Relaxed structures: Mg2Cd4S3Se3

In Mg2Cd4S3Se3, one Se atom in 6 (next to 2 Cd and 4 Mg) was replaced by Cl, As or Te. All runs used one cell of 24 atoms, in which the atoms and the lattice relaxed.

Mg2Cd4S3Se3 (P2/m), relaxed in vdW-DF3-opt1 (Quantum ESPRESSO):
{"group": "P2/m", "cell": {"a": 6.718, "b": 3.885, "c": 9.497, "beta": 90.03}, "sites": [["Cd", "1a", 0, 0, 0], ["Cd", "1e", 0.5, 0.5, 0], ["Cd", "2m", 0.3322, 0, 0.6673], ["Mg", "2n", 0.1674, 0.5, 0.3377], ["S", "1h", 0.5, 0.5, 0.5], ["S", "2n", 0.1561, 0.5, 0.8293], ["Se", "1c", 0, 0, 0.5], ["Se", "2m", 0.3307, 0, 0.1721]]}

Cl substituting for Se (next to 2 Cd and 4 Mg) in Mg2Cd4S3Se3 (P2/m), 1 in 6, relaxed in r2SCAN (VASP):
{"group": "C2/m", "cell": {"a": 13.555, "b": 7.8, "c": 11.659, "beta": 125.14}, "sites": [["Cd", "4g", 0, 0.2461, 0], ["Cd", "4i", 0.2424, 0.5, 0.3272], ["Cd", "4i", 0.2476, 0, 0.9981], ["Cd", "4i", 0.2495, 0.5, 0.6674], ["Cl", "2c", 0, 0, 0.5], ["Mg", "8j", 0.0002, 0.2594, 0.3306], ["S", "4f", 0.25, 0.25, 0.5], ["S", "8j", 0.2384, 0.2472, 0.8231], ["Se", "2d", 0, 0.5, 0.5], ["Se", "4i", 0.0012, 0, 0.1764], ["Se", "4i", 0.0039, 0.5, 0.8339]]}

Cl substituting for Se (next to 2 Cd and 4 Mg) in Mg2Cd4S3Se3 (P2/m), 1 in 6, relaxed in PBEsol (VASP):
{"group": "C2/m", "cell": {"a": 13.446, "b": 7.744, "c": 11.562, "beta": 125.14}, "sites": [["Cd", "4g", 0, 0.2467, 0], ["Cd", "4i", 0.2417, 0.5, 0.3267], ["Cd", "4i", 0.2473, 0, 0.9984], ["Cd", "4i", 0.2494, 0.5, 0.6678], ["Cl", "2c", 0, 0, 0.5], ["Mg", "8j", 0.0011, 0.2579, 0.3319], ["S", "4f", 0.25, 0.25, 0.5], ["S", "8j", 0.2396, 0.2469, 0.8238], ["Se", "2d", 0, 0.5, 0.5], ["Se", "4i", 0.0013, 0, 0.1749], ["Se", "4i", 0.0047, 0.5, 0.8353]]}

As substituting for Se (next to 2 Cd and 4 Mg) in Mg2Cd4S3Se3 (P2/m), 1 in 6, spin-polarized, relaxed in r2SCAN (VASP):
{"group": "C2/m", "cell": {"a": 13.403, "b": 7.793, "c": 11.676, "beta": 124.76}, "sites": [["As", "2d", 0, 0.5, 0.5], ["Cd", "4g", 0, 0.2503, 0], ["Cd", "4i", 0.0808, 0.5, 0.334], ["Cd", "4i", 0.0829, 0, 0.3337], ["Cd", "4i", 0.2493, 0.5, 0.9993], ["Mg", "8j", 0.1626, 0.2539, 0.6621], ["S", "4f", 0.25, 0.25, 0.5], ["S", "8j", 0.0875, 0.2487, 0.8318], ["Se", "2c", 0, 0, 0.5], ["Se", "4i", 0.1688, 0, 0.1709], ["Se", "4i", 0.1714, 0.5, 0.1758]]}

As substituting for Se (next to 2 Cd and 4 Mg) in Mg2Cd4S3Se3 (P2/m), 1 in 6, spin-polarized, relaxed in PBEsol (VASP):
{"group": "C2/m", "cell": {"a": 13.288, "b": 7.743, "c": 11.572, "beta": 124.7}, "sites": [["As", "2d", 0, 0.5, 0.5], ["Cd", "4g", 0, 0.2502, 0], ["Cd", "4i", 0.0806, 0.5, 0.3338], ["Cd", "4i", 0.0829, 0, 0.3337], ["Cd", "4i", 0.2488, 0.5, 0.9989], ["Mg", "8j", 0.1632, 0.2534, 0.6621], ["S", "4f", 0.25, 0.25, 0.5], ["S", "8j", 0.0874, 0.2483, 0.8325], ["Se", "2c", 0, 0, 0.5], ["Se", "4i", 0.1681, 0, 0.1701], ["Se", "4i", 0.1705, 0.5, 0.175]]}

Te substituting for Se (next to 2 Cd and 4 Mg) in Mg2Cd4S3Se3 (P2/m), 1 in 6, relaxed in r2SCAN (VASP):
{"group": "C2/m", "cell": {"a": 13.593, "b": 7.855, "c": 11.762, "beta": 125.25}, "sites": [["Cd", "4g", 0, 0.243, 0], ["Cd", "4i", 0.0836, 0, 0.3352], ["Cd", "4i", 0.0845, 0.5, 0.3283], ["Cd", "4i", 0.2494, 0.5, 0.9957], ["Mg", "8j", 0.1709, 0.2403, 0.6683], ["S", "4f", 0.25, 0.25, 0.5], ["S", "8j", 0.0878, 0.2469, 0.8336], ["Se", "2c", 0, 0, 0.5], ["Se", "4i", 0.1683, 0.5, 0.1683], ["Se", "4i", 0.1709, 0, 0.1748], ["Te", "2d", 0, 0.5, 0.5]]}

Te substituting for Se (next to 2 Cd and 4 Mg) in Mg2Cd4S3Se3 (P2/m), 1 in 6, relaxed in PBEsol (VASP):
{"group": "C2/m", "cell": {"a": 13.465, "b": 7.806, "c": 11.648, "beta": 125.14}, "sites": [["Cd", "4g", 0, 0.2421, 0], ["Cd", "4i", 0.0835, 0, 0.3352], ["Cd", "4i", 0.0842, 0.5, 0.3275], ["Cd", "4i", 0.2494, 0.5, 0.9953], ["Mg", "8j", 0.1713, 0.2395, 0.6687], ["S", "4f", 0.25, 0.25, 0.5], ["S", "8j", 0.0877, 0.2469, 0.8336], ["Se", "2c", 0, 0, 0.5], ["Se", "4i", 0.1663, 0.5, 0.1657], ["Se", "4i", 0.1705, 0, 0.1746], ["Te", "2d", 0, 0.5, 0.5]]}

Te substituting for Se (next to 2 Cd and 4 Mg) in Mg2Cd4S3Se3 (P2/m), 1 in 6, relaxed in vdW-DF3-opt1 (Quantum ESPRESSO):
{"group": "C2/m", "cell": {"a": 13.516, "b": 7.836, "c": 11.697, "beta": 125.13}, "sites": [["Cd", "4g", 0, 0.2423, 0], ["Cd", "4i", 0.0834, 0, 0.3351], ["Cd", "4i", 0.084, 0.5, 0.3269], ["Cd", "4i", 0.2495, 0.5, 0.9954], ["Mg", "8j", 0.171, 0.2396, 0.6684], ["S", "4f", 0.25, 0.25, 0.5], ["S", "8j", 0.0878, 0.2471, 0.8331], ["Se", "2c", 0, 0, 0.5], ["Se", "4i", 0.1673, 0.5, 0.1665], ["Se", "4i", 0.1708, 0, 0.1748], ["Te", "2d", 0, 0.5, 0.5]]}
